Crystal record: RbLiH2O2 (P21212)

RbLiH2O2 was modelled from NaLiH2O2 (P21212; itself made from NaOH by substitution) by replacing Na by Rb.

Method
The geometry is from PBEsol (VASP, 520 eV cutoff) under symmetry constraints. Single-point runs followed with r2SCAN+D3(BJ) (GPAW). Values from the machine-learned potential SevenNet-l3i5+D3(BJ) follow a separate relaxation.

Computing times, on virtual CPUs of a shared server
Method | k-points | One run
PBEsol (VASP) | 4×4×9 | not given
r2SCAN+D3(BJ) (GPAW) | 4×4×9 | 3.8 min on 6 CPUs
SevenNet-l3i5+D3(BJ) | n/a | under 1 s on 1 CPU
One run is the wall time to compute the 12-atom cell from scratch, at fixed geometry with those k-points, plus any analysis of its bands, orbitals and charges, which differs between methods.

A machine-learned potential finds that this structure, once disturbed, distorts and gains at least 98 meV per atom.

Structure
data_RbLiH2O2
_symmetry_space_group_name_H-M 'P21212'
_symmetry_Int_Tables_number 18
_cell_length_a 6.921
_cell_length_b 7.27
_cell_length_c 3.265
_cell_angle_alpha 90
_cell_angle_beta 90
_cell_angle_gamma 90
loop_
_atom_site_label
_atom_site_fract_x
_atom_site_fract_y
_atom_site_fract_z
H1 0.1941 0.1987 0.4423
Li1 0 0 0.9023
O1 0.1923 0.1475 0.7191
Rb1 0.5 0 0.1595

Properties
Method | Band gap (eV) | Formation energy (eV/atom) | Volume per atom (Å³) | Harmonic-mean electron mass (m_e)
PBEsol | 3.48 | −1.358 | 13.69 | 0.486
SevenNet-l3i5+D3(BJ) | n/a | −1.347 | 14.34 | n/a
r2SCAN+D3(BJ) | 4.17 | n/a | n/a | n/a

In PBEsol the gap is direct; the valence edge is mainly O p.

Stability
At 0 K, SevenNet-l3i5+D3(BJ) finds it unstable, with imaginary vibration at the zone centre (down to 73i cm⁻¹).